Triclinic Y4Ti3NiO12 from first principles

This crystal was derived from YTiO3 (Pnma) by replacing 25% of the Ti by Ni in an ordered pattern.

The geometry is from PBE (our DFT code, 420 eV cutoff) under symmetry constraints. Single-point runs followed with r2SCAN+rVV10 (our DFT code). Values from the machine-learned potential SevenNet-0 follow a separate relaxation.

Computing times, on virtual CPUs of a shared Intel Xeon (Granite Rapids) server
Method | k-points | One run
PBE (our DFT code) | 5×4×6 | 2.7 min on 8 CPUs
r2SCAN+rVV10 (our DFT code) | 5×4×6 | 3.1 min on 8 CPUs
SevenNet-0 | n/a | under 1 s on 1 CPU
One run is the wall time to compute the 20-atom cell from scratch, at fixed geometry with those k-points, plus any analysis of its bands, orbitals and charges, which differs between methods.

PBE often misses the gap of magnetic compounds like this one. Bulk Y4Ti3NiO12 was computed with parallel spins. At its relaxed geometry under PBE, one antiparallel start ends about 20 meV per magnetic atom lower, so the moment, gap and stability given are not the ground state's.

Formation energy (eV/atom): PBE gives −3.046
Spin moment per atom (μB): PBE gives 0.12, r2SCAN+rVV10 gives 0.15
Volume per atom (Å³): PBE gives 11.59, SevenNet-0 gives 11.66
Bulk modulus (GPa): SevenNet-0 gives 164

It has no band gap in PBE, and the states at the Fermi level are mainly Ti d and Ni d. In VASP, PBE converged to another spin state.

At 0 K, SevenNet-0 finds no imaginary vibration in a supercell of 80 atoms.

data_Y4Ti3NiO12
_symmetry_space_group_name_H-M 'P-1'
_symmetry_Int_Tables_number 2
_cell_length_a 5.308
_cell_length_b 5.691
_cell_length_c 7.673
_cell_angle_alpha 90.64
_cell_angle_beta 90.71
_cell_angle_gamma 90.66
loop_
_atom_site_label
_atom_site_fract_x
_atom_site_fract_y
_atom_site_fract_z
O1 0.6759 0.2974 0.4444
O2 0.1964 0.1765 0.5529
O3 0.1962 0.1996 0.9337
O4 0.6971 0.2954 0.0651
O5 0.1257 0.4589 0.2385
O6 0.6141 0.0441 0.7512
Ni1 0 0.5 0.5
Ti1 0.5 0 0.5
Ti2 0.5 0 0
Ti3 0 0.5 0
Y1 0.9837 0.08 0.2623
Y2 0.5292 0.5677 0.2604